Orthorhombic In2BP3 from first principles

This crystal was derived from Al2BP3 (Imm2; itself made from AlP by substitution) by replacing Al by In.

The geometry is from PBEsol (Quantum ESPRESSO, 50 Ry cutoff) under symmetry constraints. Values from the hybrid HSE06 (VASP) and the machine-learned potential MACE-MPA-0+D3(BJ) follow a separate relaxation.

Computing times, on virtual CPUs of a shared Intel Xeon server
Method | k-points | One run
PBEsol (Quantum ESPRESSO) | 7×7×7 | 2.6 min on 2 CPUs
r2SCAN (VASP) | 7×7×7 | not given
rMS-RPBEl (VASP) | 7×7×7 | not given
ωB97X (VASP) | 4×4×4 | not given
HSE06 (VASP) | 4×4×4 | not given
MACE-MPA-0+D3(BJ) | n/a | under 1 s on 1 CPU
One run is the wall time to compute the 6-atom cell from scratch, at fixed geometry with those k-points, plus any analysis of its bands, orbitals and charges, which differs between methods. Semilocal runs correct the energies, forces and stresses of HSE06 (VASP) for a coarse k-mesh, and a single run's time leaves them out.

The formation energy's elemental references include orthorhombic P. The hardness isn't simulated, but is estimated as 0.151 times the shear modulus, by Teter's empirical rule. In tests on known covalent crystals, that was typically within 20% of the measured hardness, and at times 50% off. It leaves out the hardening of real samples by alloying, dopants and other defects. The HSE06 k-mesh is coarse, which can put its gap about 0.05 eV off. A review of the runs doubts the band gap from ωB97X (VASP), as the run may have ended in a false, metastable or unconverged electronic or spin state.

Band gap (eV): PBEsol gives 0.18, HSE06 gives 0.98
Formation energy (eV/atom): PBEsol gives −0.074, HSE06 gives −0.135, MACE-MPA-0+D3(BJ) gives −0.018
Volume per atom (Å³): PBEsol gives 19.83, HSE06 gives 20.05, MACE-MPA-0+D3(BJ) gives 20.16
Bulk modulus (GPa): PBEsol gives 85, MACE-MPA-0+D3(BJ) gives 75
Vickers hardness estimate (GPa): PBEsol gives 7.0, MACE-MPA-0+D3(BJ) gives 3.9

ωB97X typically makes a semiconductor's gap 4.2 eV too wide. The hybrid ωB97X in the program VASP disagrees on the band gap, giving 5.51 eV.

At 0 K, PBEsol finds no imaginary vibration at the zone centre.

Orthorhombic, Imm2 (No. 44), with a = 3.741 Å, b = 11.428 Å, c = 5.566 Å
B 2b (0, 1/2, 0.010)
In 4d (0, 0.1601, 0.003)
P 4d (0, 0.3579, 0.207), 2a (0, 0, 0.320)